Relaxed structures: Hf5Si3

In Hf5Si3, one Si atom in 12 was replaced by Ti, V or W. All runs used one cell of 32 atoms, in which the atoms and the lattice relaxed.

Ti substituting for Si in Hf5Si3 (P63/mcm), 1 in 12, relaxed in r2SCAN:
{"group": "Amm2", "cell": {"a": 11.025, "b": 13.685, "c": 7.878}, "sites": [["Hf", "2a", 0, 0, 0.2545], ["Hf", "2b", 0.5, 0, 0.2332], ["Hf", "4c", 0.2491, 0, 0.7551], ["Hf", "4d", 0, 0.1272, 0.8754], ["Hf", "4e", 0.5, 0.1217, 0.8717], ["Hf", "8f", 0.1241, 0.1645, 0.4998], ["Hf", "8f", 0.2462, 0.1263, 0.1279], ["Hf", "8f", 0.3739, 0.1707, 0.4984], ["Si", "2a", 0, 0, 0.6127], ["Si", "4c", 0.2666, 0, 0.3974], ["Si", "4d", 0, 0.1956, 0.1962], ["Si", "4e", 0.5, 0.1954, 0.1934], ["Si", "8f", 0.2457, 0.1955, 0.8064], ["Ti", "2b", 0.5, 0, 0.5909]]}

Ti substituting for Si in Hf5Si3 (P63/mcm), 1 in 12, relaxed in PBEsol:
32
Lattice="7.83 0 -0.0001 -3.915 6.8023 0 -0.0001 0 10.9292" pbc="T T T"
Hf 1.806 0 1.366
Ti 4.617 0 1.368
Hf 6.83 1.652 1.366
Si 1.52 2.668 1.365
Si 5.435 4.135 1.365
Hf 2.915 5.151 1.366
Hf 3.907 2.314 2.742
Hf -0.008 4.488 2.742
Si 3.113 0 3.934
Hf 5.92 0 4.116
Hf 0.999 1.712 4.135
Si -1.519 2.665 4.138
Si 2.396 4.137 4.138
Hf -2.916 5.09 4.135
Hf 3.914 2.238 5.472
Hf -0.001 4.564 5.472
Hf 1.984 0 6.831
Si 4.787 0 6.831
Hf -0.973 1.724 6.831
Si 1.538 2.667 6.831
Si -2.377 4.135 6.831
Hf 2.942 5.078 6.831
Hf 3.914 2.239 8.19
Hf -0.001 4.563 8.19
Hf 5.92 0 9.546
Hf 0.999 1.713 9.526
Si -1.519 2.665 9.524
Si 2.396 4.137 9.524
Hf -2.916 5.09 9.526
Si 3.112 0 9.725
Hf 3.907 2.312 10.919
Hf -0.008 4.49 10.919

Ti substituting for Si in Hf5Si3 (P63/mcm), 1 in 12, relaxed in HSE06:
{"group": "Amm2", "cell": {"a": 11.063, "b": 13.703, "c": 7.891}, "sites": [["Hf", "2a", 0, 0, 0.255], ["Hf", "2b", 0.5, 0, 0.2354], ["Hf", "4c", 0.2503, 0, 0.7542], ["Hf", "4d", 0, 0.1272, 0.8752], ["Hf", "4e", 0.5, 0.1214, 0.8716], ["Hf", "8f", 0.1238, 0.1645, 0.4997], ["Hf", "8f", 0.2461, 0.1263, 0.1278], ["Hf", "8f", 0.3739, 0.171, 0.498], ["Si", "2a", 0, 0, 0.6125], ["Si", "4c", 0.2673, 0, 0.3978], ["Si", "4d", 0, 0.1956, 0.1963], ["Si", "4e", 0.5, 0.1957, 0.194], ["Si", "8f", 0.2451, 0.1957, 0.8063], ["Ti", "2b", 0.5, 0, 0.5919]]}

V substituting for Si in Hf5Si3 (P63/mcm), 1 in 12, relaxed in r2SCAN:
32
Lattice="7.8695 0 0.0002 -3.9348 6.8123 -0.0001 0.0003 0 11.0314" pbc="T T T"
Hf 1.894 0 1.38
V 4.646 0 1.372
Hf 6.845 1.638 1.38
Si 1.525 2.661 1.381
Si 5.46 4.152 1.382
Hf 2.91 5.174 1.38
Hf 3.94 2.297 2.761
Hf 0.005 4.515 2.761
Si 3.123 0 3.957
Hf 5.908 0 4.116
Hf 1.003 1.707 4.185
Si -1.522 2.667 4.18
Si 2.413 4.145 4.18
Hf -2.932 5.105 4.185
Hf 3.933 2.239 5.521
Hf -0.002 4.573 5.521
Hf 1.991 0 6.895
Si 4.82 0 6.893
Hf -0.979 1.728 6.894
Si 1.542 2.665 6.895
Si -2.392 4.147 6.895
Hf 2.956 5.084 6.894
Hf 3.933 2.237 8.268
Hf -0.002 4.576 8.268
Hf 1.004 1.706 9.604
Si -1.521 2.667 9.606
Si 2.413 4.146 9.607
Hf -2.931 5.106 9.604
Hf 5.909 0 9.673
Si 3.127 0 9.842
Hf 3.939 2.303 11.029
Hf 0.004 4.509 11.029

V substituting for Si in Hf5Si3 (P63/mcm), 1 in 12, relaxed in PBEsol:
32
Lattice="7.8232 0 0 -3.9116 6.7747 0 0 0 10.9322" pbc="T T T"
Hf 3.919 2.279 -0.001
Hf 0.008 4.496 -0.001
Hf 1.859 0 1.366
V 4.611 0 1.368
Hf 6.809 1.625 1.366
Si 1.52 2.654 1.366
Si 5.432 4.121 1.366
Hf 2.898 5.15 1.366
Hf 3.919 2.28 2.734
Hf 0.008 4.495 2.734
Si 3.107 0 3.934
Hf 5.882 0 4.084
Hf 0.995 1.693 4.141
Si -1.515 2.658 4.136
Si 2.396 4.117 4.136
Hf -2.917 5.082 4.141
Hf 3.91 2.227 5.469
Hf -0.001 4.548 5.469
Hf 1.974 0 6.833
Si 4.783 0 6.833
Hf -0.97 1.712 6.833
Si 1.536 2.657 6.833
Si -2.376 4.118 6.833
Hf 2.942 5.062 6.833
Hf 3.91 2.227 8.196
Hf -0.001 4.548 8.197
Hf 0.995 1.693 9.524
Si -1.515 2.658 9.53
Si 2.396 4.117 9.53
Hf -2.917 5.082 9.524
Hf 5.882 0 9.581
Si 3.106 0 9.73

V substituting for Si in Hf5Si3 (P63/mcm), 1 in 12, relaxed in HSE06:
32
Lattice="7.8789 0 0.0002 -3.9395 6.8186 -0.0001 0.0003 0 11.0778" pbc="T T T"
Hf 1.916 0 1.386
V 4.651 0 1.378
Hf 6.849 1.637 1.385
Si 1.53 2.665 1.387
Si 5.469 4.153 1.387
Hf 2.909 5.182 1.385
Hf 3.945 2.298 2.772
Hf 0.005 4.52 2.772
Si 3.129 0 3.964
Hf 5.909 0 4.131
Hf 1.004 1.709 4.209
Si -1.524 2.672 4.203
Si 2.415 4.147 4.203
Hf -2.935 5.11 4.209
Hf 3.937 2.24 5.546
Hf -0.003 4.579 5.546
Hf 1.996 0 6.925
Si 4.825 0 6.922
Hf -0.982 1.732 6.923
Si 1.544 2.666 6.924
Si -2.395 4.152 6.924
Hf 2.957 5.087 6.923
Hf 3.937 2.238 8.301
Hf -0.003 4.581 8.301
Hf 1.005 1.708 9.638
Si -1.524 2.671 9.641
Si 2.415 4.147 9.641
Hf -2.935 5.11 9.638
Hf 5.911 0 9.716
Si 3.132 0 9.891
Hf 3.944 2.304 11.075
Hf 0.005 4.515 11.075

W substituting for Si in Hf5Si3 (P63/mcm), 1 in 12, relaxed in r2SCAN:
{"group": "Amm2", "cell": {"a": 11.052, "b": 13.642, "c": 7.881}, "sites": [["Hf", "2a", 0, 0, 0.2519], ["Hf", "2b", 0.5, 0, 0.2355], ["Hf", "4c", 0.2499, 0, 0.75], ["Hf", "4d", 0, 0.1271, 0.8755], ["Hf", "4e", 0.5, 0.1214, 0.8721], ["Hf", "8f", 0.1245, 0.1636, 0.4993], ["Hf", "8f", 0.2449, 0.125, 0.128], ["Hf", "8f", 0.3742, 0.1698, 0.5017], ["Si", "2a", 0, 0, 0.6124], ["Si", "4c", 0.2691, 0, 0.3975], ["Si", "4d", 0, 0.1956, 0.1955], ["Si", "4e", 0.5, 0.195, 0.1947], ["Si", "8f", 0.2452, 0.1955, 0.8068], ["W", "2b", 0.5, 0, 0.5861]]}

W substituting for Si in Hf5Si3 (P63/mcm), 1 in 12, relaxed in PBEsol:
{"group": "Amm2", "cell": {"a": 10.952, "b": 13.571, "c": 7.833}, "sites": [["Hf", "2a", 0, 0, 0.2514], ["Hf", "2b", 0.5, 0, 0.2323], ["Hf", "4c", 0.2493, 0, 0.7511], ["Hf", "4d", 0, 0.1267, 0.8761], ["Hf", "4e", 0.5, 0.1212, 0.8728], ["Hf", "8f", 0.1247, 0.1639, 0.4995], ["Hf", "8f", 0.2456, 0.1249, 0.1277], ["Hf", "8f", 0.3743, 0.1693, 0.502], ["Si", "2a", 0, 0, 0.6113], ["Si", "4c", 0.2671, 0, 0.3975], ["Si", "4d", 0, 0.1961, 0.1959], ["Si", "4e", 0.5, 0.1956, 0.1953], ["Si", "8f", 0.246, 0.1959, 0.8064], ["W", "2b", 0.5, 0, 0.5851]]}

W substituting for Si in Hf5Si3 (P63/mcm), 1 in 12, relaxed in HSE06:
{"group": "Amm2", "cell": {"a": 11.098, "b": 13.649, "c": 7.895}, "sites": [["Hf", "2a", 0, 0, 0.238], ["Hf", "2b", 0.5, 0, 0.2512], ["Hf", "4c", 0.2496, 0, 0.7494], ["Hf", "4d", 0, 0.1213, 0.8718], ["Hf", "4e", 0.5, 0.1273, 0.8751], ["Hf", "8f", 0.1257, 0.17, 0.5019], ["Hf", "8f", 0.2556, 0.1247, 0.128], ["Hf", "8f", 0.3755, 0.1632, 0.4989], ["Si", "2b", 0.5, 0, 0.6123], ["Si", "4c", 0.2289, 0, 0.3983], ["Si", "4d", 0, 0.195, 0.1949], ["Si", "4e", 0.5, 0.1955, 0.1952], ["Si", "8f", 0.2553, 0.1957, 0.8067], ["W", "2a", 0, 0, 0.5867]]}

W substituting for Si in Hf5Si3 (P63/mcm), 1 in 12, relaxed in HSEsol:
{"group": "Amm2", "cell": {"a": 10.996, "b": 13.562, "c": 7.843}, "sites": [["Hf", "2a", 0, 0, 0.2361], ["Hf", "2b", 0.5, 0, 0.2516], ["Hf", "4c", 0.2502, 0, 0.75], ["Hf", "4d", 0, 0.1212, 0.8721], ["Hf", "4e", 0.5, 0.1271, 0.8755], ["Hf", "8f", 0.1256, 0.1696, 0.502], ["Hf", "8f", 0.2552, 0.1248, 0.1277], ["Hf", "8f", 0.3754, 0.1634, 0.4991], ["Si", "2b", 0.5, 0, 0.612], ["Si", "4c", 0.23, 0, 0.398], ["Si", "4d", 0, 0.1952, 0.1951], ["Si", "4e", 0.5, 0.1957, 0.1956], ["Si", "8f", 0.2548, 0.1958, 0.8066], ["W", "2a", 0, 0, 0.5855]]}
